Relaxed structures: YSc5N6

In YSc5N6, a fraction x of the Sc atoms was replaced by Al. Every composition used one cell of 12 atoms with 5 of these sites, and the atoms and the lattice relaxed.

YSc3Al2N6 (Pm), relaxed in PBE (VASP):
{"group": "Pm", "cell": {"a": 5.559, "b": 3.175, "c": 7.997, "beta": 91.86}, "sites": [["Al", "1a", 0.4511, 0, 0.5536], ["Al", "1a", 0.8076, 0, 0.1362], ["N", "1a", 0.2439, 0, 0.3581], ["N", "1a", 0.5015, 0, 0.996], ["N", "1a", 0.7801, 0, 0.6544], ["N", "1b", 0.3266, 0.5, 0.6765], ["N", "1b", 0.7265, 0.5, 0.2663], ["N", "1b", 0.9964, 0.5, 0.9942], ["Sc", "1a", 0.1662, 0, 0.856], ["Sc", "1b", 0.3653, 0.5, 0.1892], ["Sc", "1b", 0.659, 0.5, 0.8344], ["Y", "1b", 0.9757, 0.5, 0.4849]]}

YSc2Al3N6 (P2/m), unstable to distortion according to a learned potential, relaxed in r2SCAN (VASP):
{"group": "P2/m", "cell": {"a": 5.517, "b": 3.093, "c": 7.717, "beta": 90.97}, "sites": [["Al", "1g", 0.5, 0, 0.5], ["Al", "2m", 0.2024, 0, 0.146], ["N", "1b", 0, 0.5, 0], ["N", "1d", 0.5, 0, 0], ["N", "2m", 0.231, 0, 0.6487], ["N", "2n", 0.3099, 0.5, 0.3012], ["Sc", "2n", 0.3383, 0.5, 0.8276], ["Y", "1f", 0, 0.5, 0.5]]}

YScAl4N6 (Pm), relaxed in r2SCAN (VASP):
{"group": "Pm", "cell": {"a": 5.397, "b": 3.022, "c": 7.799, "beta": 91.1}, "sites": [["Al", "1a", 0.1857, 0, 0.8792], ["Al", "1a", 0.5591, 0, 0.4351], ["Al", "1a", 0.8152, 0, 0.1375], ["Al", "1b", 0.3445, 0.5, 0.1699], ["N", "1a", 0.238, 0, 0.3323], ["N", "1a", 0.4928, 0, 0.018], ["N", "1a", 0.753, 0, 0.6358], ["N", "1b", 0.0035, 0.5, 0.0287], ["N", "1b", 0.264, 0.5, 0.7394], ["N", "1b", 0.6801, 0.5, 0.3046], ["Sc", "1b", 0.6288, 0.5, 0.8109], ["Y", "1b", 0.0353, 0.5, 0.5085]]}

YScAl4N6 (Pm), relaxed in PBE (VASP):
{"group": "Pm", "cell": {"a": 5.427, "b": 3.046, "c": 7.809, "beta": 90.93}, "sites": [["Al", "1a", 0.1863, 0, 0.8759], ["Al", "1a", 0.5559, 0, 0.4395], ["Al", "1a", 0.8148, 0, 0.1381], ["Al", "1b", 0.3441, 0.5, 0.1696], ["N", "1a", 0.2351, 0, 0.3324], ["N", "1a", 0.4932, 0, 0.0172], ["N", "1a", 0.7574, 0, 0.6385], ["N", "1b", 0.0028, 0.5, 0.0275], ["N", "1b", 0.2681, 0.5, 0.736], ["N", "1b", 0.6778, 0.5, 0.3061], ["Sc", "1b", 0.6309, 0.5, 0.8121], ["Y", "1b", 0.0336, 0.5, 0.507]]}

YAl5N6 (P2/m), relaxed in r2SCAN (VASP):
{"group": "P2/m", "cell": {"a": 5.175, "b": 2.975, "c": 7.3, "beta": 90.09}, "sites": [["Al", "1g", 0.5, 0, 0.5], ["Al", "2m", 0.173, 0, 0.8456], ["Al", "2n", 0.3377, 0.5, 0.1632], ["N", "1b", 0, 0.5, 0], ["N", "1d", 0.5, 0, 0], ["N", "2m", 0.1877, 0, 0.3095], ["N", "2n", 0.353, 0.5, 0.679], ["Y", "1f", 0, 0.5, 0.5]]}
